Relaxed structures: TaNb2Si2

Superlattices of TaNb2Si2 and TaNb2Ge2 were built with (100) interfaces. Each has n planes of Si and then n of Ge, and n was varied. Indices refer to the conventional cell of the ordered crystal (P4/mbm). Each stands free: its atoms and lattice relaxed, so the two kinds of layer share one in-plane lattice. The two pure crystals are given unstrained, in the same structure.

TaNb2SiGe (Cmmm), 2 + 2 superlattice, relaxed in PBEsol (GPAW):
{"group": "Cmmm", "cell": {"a": 9.542, "b": 9.559, "c": 3.492}, "sites": [["Ge", "4g", 0.1323, 0.5, 0], ["Nb", "4h", 0.1635, 0, 0.5], ["Nb", "4j", 0, 0.3231, 0.5], ["Si", "4i", 0, 0.1281, 0], ["Ta", "4e", 0.25, 0.25, 0]]}

TaNb2SiGe (Pmc21), 4 + 4 superlattice, relaxed in PBEsol (GPAW):
{"group": "Pmc2_1", "cell": {"a": 3.488, "b": 13.511, "c": 6.758}, "sites": [["Ge", "2a", 0, 0.0597, 0.6317], ["Ge", "2a", 0, 0.1937, 0.3677], ["Nb", "2b", 0.5, 0.0415, 0.3293], ["Nb", "2b", 0.5, 0.2147, 0.6771], ["Nb", "2b", 0.5, 0.2939, 0.1614], ["Nb", "2b", 0.5, 0.4615, 0.8315], ["Si", "2a", 0, 0.3135, 0.8712], ["Si", "2a", 0, 0.4399, 0.1297], ["Ta", "2a", 0, 0.1273, 0.9984], ["Ta", "2a", 0, 0.3769, 0.502]]}

TaNb2Ge2 (P4/mbm), relaxed in PBEsol (GPAW):
{"group": "P4/mbm", "cell": {"a": 6.817, "c": 3.51}, "sites": [["Ge", "4g", 0.1336, 0.3664, 0], ["Nb", "4h", 0.1676, 0.6676, 0.5], ["Ta", "2a", 0, 0, 0]]}
